Relaxed structures: Ca2Mg3Zn

One point defect at a time was put into Ca2Mg3Zn: Mg vacancy; Mg-on-Zn antisite; N interstitial. The perfect cell has 36 atoms. Its lattice was held, and the atoms relaxed.

Ca2Mg3Zn (P63/mmc), relaxed in PBEsol:
{"group": "P6_3/mmc", "cell": {"a": 6.11, "c": 9.303}, "sites": [["Ca", "4f", "1/3", "2/3", 0.5582], ["Mg", "6h", 0.1635, 0.327, 0.25], ["Zn", "2a", 0, 0, 0]]}

Ca2Mg3Zn (P63/mmc), relaxed in r2SCAN+D4:
{"group": "P6_3/mmc", "cell": {"a": 6.137, "c": 9.387}, "sites": [["Ca", "4f", "1/3", "2/3", 0.5582], ["Mg", "6h", 0.1629, 0.3259, 0.25], ["Zn", "2a", 0, 0, 0]]}

A neutral Mg vacancy in Ca2Mg3Zn (P63/mmc), 36-atom cell, relaxed in r2SCAN:
{"group": "C2", "cell": {"a": 18.448, "b": 10.651, "c": 11.242, "beta": 123.16}, "sites": [["Ca", "4c", 0.0623, 0.2512, 0.6923], ["Ca", "4c", 0.0643, 0.0846, 0.1925], ["Ca", "4c", 0.1009, 0.7447, 0.3029], ["Ca", "4c", 0.105, 0.5846, 0.8058], ["Ca", "4c", 0.2322, 0.7508, 0.6908], ["Ca", "4c", 0.2324, 0.5831, 0.1898], ["Mg", "2b", 0, 0.7526, 0.5], ["Mg", "4c", 0.0795, 0.3483, 0.9996], ["Mg", "4c", 0.0817, 0.9962, 0.5003], ["Mg", "4c", 0.0848, 0.8406, 0.9997], ["Mg", "4c", 0.0851, 0.497, 0.4982], ["Mg", "4c", 0.1664, 0.0829, 0], ["Mg", "4c", 0.1692, 0.2502, 0.5076], ["Mg", "4c", 0.2478, 0.4963, 0.4979], ["Mg", "4c", 0.2483, 0.8361, 0.9998], ["Zn", "4c", 0.0827, 0.9159, 0.7508], ["Zn", "4c", 0.0856, 0.403, 0.2562], ["Zn", "4c", 0.2489, 0.9178, 0.2495]]}

A neutral Mg vacancy in Ca2Mg3Zn (P63/mmc), 36-atom cell, relaxed in PBEsol:
{"group": "C2", "cell": {"a": 18.33, "b": 10.583, "c": 11.13, "beta": 123.3}, "sites": [["Ca", "4c", 0.0623, 0.2514, 0.6924], ["Ca", "4c", 0.0642, 0.0842, 0.192], ["Ca", "4c", 0.1009, 0.7432, 0.3027], ["Ca", "4c", 0.1052, 0.585, 0.8063], ["Ca", "4c", 0.2322, 0.751, 0.691], ["Ca", "4c", 0.2328, 0.5832, 0.1903], ["Mg", "2b", 0, 0.752, 0.5], ["Mg", "4c", 0.0798, 0.3497, 0.9995], ["Mg", "4c", 0.0817, 0.9964, 0.4996], ["Mg", "4c", 0.0845, 0.8378, 0.9998], ["Mg", "4c", 0.0849, 0.4976, 0.4987], ["Mg", "4c", 0.1657, 0.0832, 0.9998], ["Mg", "4c", 0.1689, 0.2499, 0.5069], ["Mg", "4c", 0.2485, 0.4965, 0.499], ["Mg", "4c", 0.2487, 0.8359, 0], ["Zn", "4c", 0.0832, 0.9156, 0.751], ["Zn", "4c", 0.0856, 0.4054, 0.2558], ["Zn", "4c", 0.2491, 0.9178, 0.2493]]}

A neutral Mg vacancy in Ca2Mg3Zn (P63/mmc), 36-atom cell, relaxed in r2SCAN+D4:
{"group": "C2", "cell": {"a": 18.41, "b": 10.629, "c": 11.215, "beta": 123.17}, "sites": [["Ca", "4c", 0.0625, 0.2511, 0.6924], ["Ca", "4c", 0.0643, 0.0847, 0.1925], ["Ca", "4c", 0.1008, 0.7444, 0.3027], ["Ca", "4c", 0.1049, 0.5846, 0.8059], ["Ca", "4c", 0.2321, 0.7508, 0.6909], ["Ca", "4c", 0.2323, 0.583, 0.1898], ["Mg", "2b", 0, 0.7526, 0.5], ["Mg", "4c", 0.0795, 0.3484, 0.9996], ["Mg", "4c", 0.0816, 0.9962, 0.5002], ["Mg", "4c", 0.0848, 0.8405, 0.9997], ["Mg", "4c", 0.0851, 0.4971, 0.4983], ["Mg", "4c", 0.1665, 0.0829, 0], ["Mg", "4c", 0.1692, 0.2502, 0.5075], ["Mg", "4c", 0.2479, 0.4963, 0.4981], ["Mg", "4c", 0.2483, 0.836, 0.9998], ["Zn", "4c", 0.0828, 0.916, 0.7508], ["Zn", "4c", 0.0855, 0.4036, 0.256], ["Zn", "4c", 0.249, 0.9176, 0.2496]]}

A neutral Mg-on-Zn antisite in Ca2Mg3Zn (P63/mmc), 36-atom cell, relaxed in r2SCAN:
{"group": "R-3", "cell": {"a": 10.651, "c": 28.234}, "sites": [["Ca", "18f", 0.0001, 0.3351, 0.1867], ["Ca", "18f", 0.0002, 0.6646, 0.0192], ["Mg", "3a", 0, 0, 0], ["Mg", "18f", 0.0003, 0.8339, 0.9134], ["Mg", "18f", 0.0003, 0.8374, 0.2499], ["Mg", "18f", 0.0005, 0.163, 0.4168], ["Zn", "3b", 0, 0, 0.5], ["Zn", "6c", 0, 0, 0.1677], ["Zn", "6c", 0, 0, 0.3333]]}

A neutral Mg-on-Zn antisite in Ca2Mg3Zn (P63/mmc), 36-atom cell, relaxed in PBEsol:
{"group": "R-3", "cell": {"a": 10.583, "c": 27.909}, "sites": [["Ca", "18f", 0.0001, 0.3352, 0.1867], ["Ca", "18f", 0.0002, 0.6646, 0.0192], ["Mg", "3a", 0, 0, 0], ["Mg", "18f", 0.0003, 0.8334, 0.9133], ["Mg", "18f", 0.0004, 0.8369, 0.2499], ["Mg", "18f", 0.0006, 0.1636, 0.4168], ["Zn", "3b", 0, 0, 0.5], ["Zn", "6c", 0, 0, 0.1678], ["Zn", "6c", 0, 0, 0.3333]]}

A neutral Mg-on-Zn antisite in Ca2Mg3Zn (P63/mmc), 36-atom cell, relaxed in r2SCAN+D4:
{"group": "R-3", "cell": {"a": 10.629, "c": 28.162}, "sites": [["Ca", "18f", 0.0001, 0.3351, 0.1867], ["Ca", "18f", 0.0002, 0.6646, 0.0192], ["Mg", "3a", 0, 0, 0], ["Mg", "18f", 0.0003, 0.834, 0.9134], ["Mg", "18f", 0.0003, 0.8374, 0.2499], ["Mg", "18f", 0.0005, 0.163, 0.4168], ["Zn", "3b", 0, 0, 0.5], ["Zn", "6c", 0, 0, 0.1677], ["Zn", "6c", 0, 0, 0.3333]]}

A neutral N interstitial in Ca2Mg3Zn (P63/mmc), 36-atom cell, relaxed in r2SCAN:
{"group": "C2", "cell": {"a": 18.448, "b": 10.651, "c": 11.242, "beta": 123.16}, "sites": [["Ca", "4c", 0.0608, 0.4097, 0.1809], ["Ca", "4c", 0.0633, 0.5838, 0.6918], ["Ca", "4c", 0.1005, 0.0861, 0.3014], ["Ca", "4c", 0.1033, 0.9183, 0.8088], ["Ca", "4c", 0.2303, 0.0845, 0.6893], ["Ca", "4c", 0.2315, 0.9184, 0.1942], ["Mg", "2a", 0, 0.9107, 0], ["Mg", "2b", 0, 0.0888, 0.5], ["Mg", "4c", 0.0799, 0.3325, 0.4937], ["Mg", "4c", 0.0821, 0.6699, 0.0009], ["Mg", "4c", 0.0837, 0.8332, 0.4973], ["Mg", "4c", 0.0874, 0.1691, 0], ["Mg", "4c", 0.1659, 0.5876, 0.498], ["Mg", "4c", 0.1696, 0.4155, 0], ["Mg", "4c", 0.2484, 0.8324, 0.5033], ["Mg", "4c", 0.249, 0.1704, 0.9994], ["N", "2a", 0, 0.2779, 0], ["Zn", "4c", 0.0834, 0.7514, 0.2502], ["Zn", "4c", 0.0892, 0.2512, 0.7471], ["Zn", "4c", 0.2422, 0.7502, 0.7479]]}

A neutral N interstitial in Ca2Mg3Zn (P63/mmc), 36-atom cell, relaxed in PBEsol:
{"group": "C2", "cell": {"a": 18.33, "b": 10.583, "c": 11.13, "beta": 123.3}, "sites": [["Ca", "4c", 0.0613, 0.9103, 0.6822], ["Ca", "4c", 0.0635, 0.0841, 0.1917], ["Ca", "4c", 0.1006, 0.5862, 0.8016], ["Ca", "4c", 0.1037, 0.4184, 0.3089], ["Ca", "4c", 0.2302, 0.5849, 0.1894], ["Ca", "4c", 0.2317, 0.4183, 0.694], ["Mg", "2a", 0, 0.5881, 0], ["Mg", "2b", 0, 0.4121, 0.5], ["Mg", "4c", 0.0801, 0.8329, 0.9939], ["Mg", "4c", 0.0822, 0.1699, 0.5006], ["Mg", "4c", 0.0834, 0.3336, 0.9971], ["Mg", "4c", 0.0876, 0.6676, 0.4999], ["Mg", "4c", 0.166, 0.0871, 0.9979], ["Mg", "4c", 0.1686, 0.9153, 0.5], ["Mg", "4c", 0.2486, 0.3327, 0.0031], ["Mg", "4c", 0.2497, 0.6698, 0.4995], ["N", "2b", 0, 0.7796, 0.5], ["Zn", "4c", 0.0837, 0.2516, 0.7501], ["Zn", "4c", 0.0893, 0.7508, 0.2474], ["Zn", "4c", 0.2424, 0.2496, 0.2481]]}

A neutral N interstitial in Ca2Mg3Zn (P63/mmc), 36-atom cell, relaxed in r2SCAN+D4:
{"group": "C2", "cell": {"a": 18.41, "b": 10.629, "c": 11.215, "beta": 123.17}, "sites": [["Ca", "4c", 0.0609, 0.9098, 0.6811], ["Ca", "4c", 0.0633, 0.0838, 0.1919], ["Ca", "4c", 0.1004, 0.5864, 0.801], ["Ca", "4c", 0.1034, 0.4183, 0.3089], ["Ca", "4c", 0.2303, 0.5845, 0.1893], ["Ca", "4c", 0.2315, 0.4183, 0.6942], ["Mg", "2a", 0, 0.5888, 0], ["Mg", "2b", 0, 0.4106, 0.5], ["Mg", "4c", 0.0799, 0.8326, 0.9937], ["Mg", "4c", 0.0821, 0.1698, 0.5009], ["Mg", "4c", 0.0836, 0.3332, 0.9972], ["Mg", "4c", 0.0876, 0.6689, 0.4999], ["Mg", "4c", 0.166, 0.0876, 0.9981], ["Mg", "4c", 0.1695, 0.9155, 0.5001], ["Mg", "4c", 0.2484, 0.3325, 0.0033], ["Mg", "4c", 0.249, 0.6704, 0.4994], ["N", "2b", 0, 0.7776, 0.5], ["Zn", "4c", 0.0834, 0.2512, 0.7502], ["Zn", "4c", 0.0891, 0.7513, 0.2471], ["Zn", "4c", 0.2423, 0.2502, 0.248]]}
